TaW5Au2 (P-4m2)

This crystal was modelled from V3Au (Pm-3n) by replacing V by W, then replacing 16.7% of the W by Ta in an ordered pattern.

How was it computed?
The geometry is from r2SCAN (our DFT code, 500 eV cutoff) under symmetry constraints. Single-point runs followed with the hybrid HSE06 (our DFT code). Values from PBEsol (our DFT code) and the machine-learned potential PET-OMAD-S follow a separate relaxation.

Computing times, on virtual CPUs of a shared AMD EPYC server
Method | k-points | One run
r2SCAN (our DFT code) | 8×8×8 | 1.7 min on 1 CPU
r2SCAN (VASP) | 8×8×8 | not given
PBEsol (our DFT code) | 8×8×8 | 54 s on 1 CPU
r2SCAN+SOC (our DFT code) | 8×8×8 | 2.1 min on 2 CPUs
HSE06 (our DFT code) | 7×7×7 | 54 s on 8 CPUs
HSE12 (our DFT code) | 7×7×7 | 58 s on 8 CPUs
PET-OMAD-S | n/a | under 1 s on 1 CPU
One run is the wall time to compute the 8-atom cell from scratch, at fixed geometry with those k-points, plus any analysis of its bands, orbitals and charges, which differs between methods.

HSE06 tends to make a metal's bands too wide and its moments too large, so a GGA is often nearer to measurement. The density of states is a broadened average over interpolated bands, and can be 20% or more from the value at the Fermi level itself.

Where are the atoms?
The crystal is tetragonal (P-4m2). Its primitive cell in POSCAR format:
TaW5Au2
1.0
5.0698 0 0
0 5.0671 0
0 0 5.0671
Ta W Au
1 5 2
Direct
0.25 0 0.5
0.75 0 0.5
0.5076 0.7497 0
0.5076 0.2503 0
0.9924 0.5 0.7503
0.9924 0.5 0.2497
0.0045 0 0
0.4955 0.5 0.5

What is known of its stability?
At 0 K, PET-OMAD-S finds no imaginary vibration in a supercell of 64 atoms. In r2SCAN it is unstable against its elements.

What does the calculation predict?
Property | r2SCAN | HSE06 | PBEsol | PET-OMAD-S
Formation energy (eV/atom) | 0.296 | n/a | 0.231 | 0.239
Volume per atom (Å³) | 16.27 | n/a | 16.04 | 16.08
Bulk modulus (GPa) | n/a | n/a | n/a | 261
Density of states within 0.4 eV of E_F (states/eV per atom) | 0.78 | 0.67 | 0.80 | n/a

It has no band gap in r2SCAN, and the states at the Fermi level are mainly W d. It has none in HSE06 or HSE12 either.